Computed properties of TiTaPt2AlCu3 (Pmm2)

This crystal was derived from TiTaPt2Al4 (Pmm2; itself made from TiTaAl6 by substitution) by replacing 75% of the Al by Cu in an ordered pattern.

How was it computed?
r2SCAN: meta-GGA DFT (VASP), gave the structure
HSE06: hybrid DFT (VASP), at the r2SCAN geometry
MACE-MPA-0: machine-learned potential, relaxed for itself

Computing times, on virtual CPUs of a shared Intel Xeon server
Method | k-points | One run
r2SCAN (VASP) | 9×9×5 | not given
r2SCAN (GPAW) | 9×9×5 | 2.5 min on 8 CPUs
OFR2 (VASP) | 9×9×5 | not given
HSE06 (VASP) | 8×8×4 | not given
MACE-MPA-0 | n/a | under 1 s on 1 CPU
One run is the wall time to compute the 8-atom cell from scratch, at fixed geometry with those k-points, plus any analysis of its bands, orbitals and charges, which differs between methods. HSE06 (VASP) takes its exact exchange from every second k-point along each axis.

HSE06 tends to make a metal's bands too wide and its moments too large, so a GGA is often nearer to measurement. The density of states is a broadened average over interpolated bands, and can be 20% or more from the value at the Fermi level itself. The k-mesh alone can make changes of about 3% in the density of states, so its trend here is hardly resolved.

Where are the atoms?
The crystal is orthorhombic (Pmm2). Its primitive cell in JSON:
{"lattice_angstrom": [[-3.8629, 0.0, 0.0], [0.0, -3.9033, 0.0], [0.0, 0.0, 7.5703]], "species": ["Cu", "Cu", "Cu", "Al", "Ti", "Ta", "Pt", "Pt"], "fractional": [[0.5, 0.5, 0.9763], [0.5, 0.0, 0.7609], [0.5, 0.0, 0.254], [0.0, 0.5, 0.7493], [0.5, 0.5, 0.4816], [0.0, 0.0, 0.0071], [0.0, 0.0, 0.5264], [0.0, 0.5, 0.2444]]}

What does the calculation predict?
Formation energy (eV/atom): r2SCAN gives −0.388, MACE-MPA-0 gives −0.371
Volume per atom (Å³): r2SCAN gives 14.27, MACE-MPA-0 gives 14.52
Bulk modulus (GPa): MACE-MPA-0 gives 175
Density of states at E_F (states/eV per atom): r2SCAN gives 0.59, HSE06 gives 0.43

It has no band gap in r2SCAN. It has none in HSE06 either.

What is known of its stability?
At 0 K, MACE-MPA-0 finds no imaginary vibration in a supercell of 32 atoms.